Relaxed structures: TaAsO5

The outermost plane of O on both faces of a (100) film of TaAsO5 was replaced by S or Se. The film has 21 atoms in its cell. They relaxed, at the in-plane lattice that an earlier step gave it.

A (100) film of TaAsO5, about 10 Å thick (on the ordered crystal's own axes), relaxed in PBEsol (our DFT code):
21
Lattice="6.6455 0 0 0 3.9451 0 0 0 22.3725" pbc="T T F"
O 3.529 1.078 6.373
O 1.892 3.072 7.549
As 3.322 0.134 7.663
O 6.644 1.066 7.706
Ta 0.025 2.909 7.985
O 4.751 3.093 7.963
O 3.059 0.797 9.249
O 0.326 2.883 9.861
O 5.308 0.873 10.838
Ta 3.323 0.934 11.186
O 3.323 2.789 11.186
As 0 3.899 11.186
O 1.337 0.873 11.535
O 6.32 2.883 12.512
O 3.587 0.797 13.123
Ta 6.62 2.909 14.388
O 1.894 3.093 14.409
As 3.324 0.134 14.709
O 0.002 1.066 14.666
O 4.754 3.072 14.824
O 3.117 1.078 15.999

A (100) film of TaAsO5, about 10 Å thick (on the ordered crystal's own axes), relaxed in MS0 (VASP):
21
Lattice="6.6455 0 0 0 3.9451 0 0 0 22.3725" pbc="T T F"
O 3.541 1.091 6.346
O 1.886 3.082 7.527
As 3.321 0.143 7.652
O 6.641 1.076 7.677
Ta 0.024 2.893 7.968
O 4.754 3.101 7.96
O 3.046 0.798 9.247
O 0.33 2.87 9.847
O 5.305 0.858 10.827
Ta 3.323 0.951 11.186
O 3.323 2.781 11.186
As 0 3.877 11.186
O 1.34 0.858 11.546
O 6.316 2.87 12.525
O 3.599 0.798 13.125
Ta 6.622 2.893 14.404
O 1.892 3.101 14.413
As 3.324 0.143 14.721
O 0.004 1.076 14.695
O 4.76 3.082 14.845
O 3.104 1.091 16.026

A (100) film of TaAsO5, about 10 Å thick (on the ordered crystal's own axes), relaxed in r2SCAN (VASP):
21
Lattice="6.6455 0 0 0 3.9451 0 0 0 22.3725" pbc="T T F"
O 3.554 1.069 6.382
O 1.895 3.073 7.544
As 3.322 0.126 7.674
O 6.639 1.064 7.696
Ta 0.024 2.905 7.981
O 4.743 3.093 7.997
O 3.036 0.802 9.246
O 0.339 2.893 9.861
O 5.31 0.869 10.821
Ta 3.323 0.948 11.186
O 3.323 2.798 11.186
As 0 3.898 11.186
O 1.336 0.869 11.551
O 6.306 2.893 12.512
O 3.609 0.802 13.127
Ta 6.622 2.905 14.392
O 1.903 3.093 14.375
As 3.323 0.126 14.698
O 0.006 1.064 14.677
O 4.75 3.073 14.829
O 3.092 1.069 15.99

A (100) film of TaAsO5, about 10 Å thick (on the ordered crystal's own axes), with S for the outermost O, relaxed in PBEsol (our DFT code):
21
Lattice="6.6455 0 0 0 3.9451 0 0 0 22.6251" pbc="T T F"
S 3.59 1.1 6.013
O 1.898 3.054 7.748
As 3.333 0.126 7.787
O 6.643 1.051 7.842
Ta 0.024 2.897 8.136
O 4.749 3.085 8.17
O 3.073 0.828 9.363
O 0.334 2.871 10.005
O 5.307 0.876 10.968
Ta 3.323 0.949 11.313
O 3.323 2.805 11.313
As 0 3.904 11.313
O 1.339 0.876 11.657
O 6.312 2.871 12.62
O 3.573 0.828 13.262
Ta 6.622 2.897 14.49
O 1.896 3.085 14.456
As 3.313 0.126 14.838
O 0.002 1.051 14.783
O 4.747 3.054 14.877
S 3.056 1.1 16.612

A (100) film of TaAsO5, about 10 Å thick (on the ordered crystal's own axes), with S for the outermost O, relaxed in MS0 (VASP):
21
Lattice="6.6455 0 0 0 3.9451 0 0 0 22.6251" pbc="T T F"
S 3.58 1.079 5.976
O 1.892 3.067 7.739
As 3.331 0.138 7.773
O 6.64 1.064 7.813
Ta 0.022 2.883 8.115
O 4.75 3.095 8.153
O 3.072 0.838 9.357
O 0.324 2.858 9.99
O 5.303 0.866 10.969
Ta 3.323 0.972 11.313
O 3.323 2.803 11.313
As 0 3.883 11.313
O 1.342 0.866 11.656
O 6.322 2.858 12.635
O 3.574 0.838 13.268
Ta 6.624 2.883 14.51
O 1.895 3.095 14.472
O 0.005 1.064 14.813
As 3.314 0.138 14.852
O 4.753 3.067 14.886
S 3.066 1.079 16.649

A (100) film of TaAsO5, about 10 Å thick (on the ordered crystal's own axes), with S for the outermost O, relaxed in r2SCAN (VASP):
21
Lattice="6.6455 0 0 0 3.9451 0 0 0 22.6251" pbc="T T F"
S 3.595 1.064 6.015
As 3.334 0.122 7.794
O 6.641 1.051 7.829
O 1.904 3.055 7.756
Ta 0.024 2.895 8.13
O 4.742 3.088 8.194
O 3.061 0.838 9.356
O 0.338 2.883 10.005
O 5.308 0.877 10.961
Ta 3.323 0.964 11.313
O 3.323 2.817 11.313
As 0 3.905 11.313
O 1.337 0.877 11.665
O 6.308 2.883 12.62
O 3.585 0.838 13.269
O 1.903 3.088 14.432
Ta 6.622 2.895 14.496
As 3.312 0.122 14.831
O 0.004 1.051 14.796
O 4.742 3.055 14.869
S 3.05 1.064 16.61

A (100) film of TaAsO5, about 10 Å thick (on the ordered crystal's own axes), with Se for the outermost O, relaxed in PBEsol (our DFT code):
21
Lattice="6.6455 0 0 0 3.9451 0 0 0 22.6251" pbc="T T F"
Se 3.624 1.136 5.866
O 1.898 3.048 7.745
As 3.334 0.122 7.786
O 6.643 1.045 7.851
Ta 0.022 2.894 8.139
O 4.747 3.079 8.186
O 3.066 0.823 9.362
O 0.342 2.87 10.008
O 5.306 0.874 10.961
Ta 3.323 0.946 11.313
O 3.323 2.802 11.313
As 0 3.904 11.313
O 1.339 0.874 11.664
O 6.303 2.87 12.617
O 3.579 0.823 13.263
O 1.898 3.079 14.44
Ta 6.623 2.894 14.486
As 3.312 0.122 14.839
O 0.003 1.045 14.774
O 4.748 3.048 14.88
Se 3.021 1.136 16.759

A (100) film of TaAsO5, about 10 Å thick (on the ordered crystal's own axes), with Se for the outermost O, relaxed in MS0 (VASP):
21
Lattice="6.6455 0 0 0 3.9451 0 0 0 22.6251" pbc="T T F"
Se 3.609 1.114 5.81
O 1.893 3.061 7.735
As 3.332 0.139 7.769
O 6.641 1.058 7.821
Ta 0.022 2.879 8.118
O 4.749 3.091 8.159
O 3.067 0.83 9.358
O 0.329 2.857 9.992
O 5.303 0.864 10.965
Ta 3.323 0.968 11.313
O 3.323 2.799 11.313
As 0 3.882 11.313
O 1.342 0.864 11.661
O 6.316 2.857 12.633
O 3.578 0.83 13.267
Ta 6.624 2.879 14.507
O 1.896 3.091 14.466
O 0.004 1.058 14.804
As 3.314 0.139 14.856
O 4.752 3.061 14.89
Se 3.036 1.114 16.816

A (100) film of TaAsO5, about 10 Å thick (on the ordered crystal's own axes), with Se for the outermost O, relaxed in r2SCAN (VASP):
21
Lattice="6.6455 0 0 0 3.9451 0 0 0 22.6251" pbc="T T F"
Se 3.624 1.089 5.859
As 3.334 0.12 7.792
O 6.642 1.046 7.842
O 1.904 3.049 7.756
Ta 0.022 2.893 8.134
O 4.74 3.082 8.203
O 3.057 0.834 9.356
O 0.342 2.884 10.008
O 5.308 0.878 10.957
Ta 3.323 0.962 11.313
O 3.323 2.815 11.313
As 0 3.908 11.313
O 1.338 0.878 11.668
O 6.303 2.884 12.618
O 3.588 0.834 13.269
O 1.906 3.082 14.422
Ta 6.623 2.893 14.491
As 3.311 0.12 14.833
O 0.004 1.046 14.783
O 4.742 3.049 14.869
Se 3.021 1.089 16.767
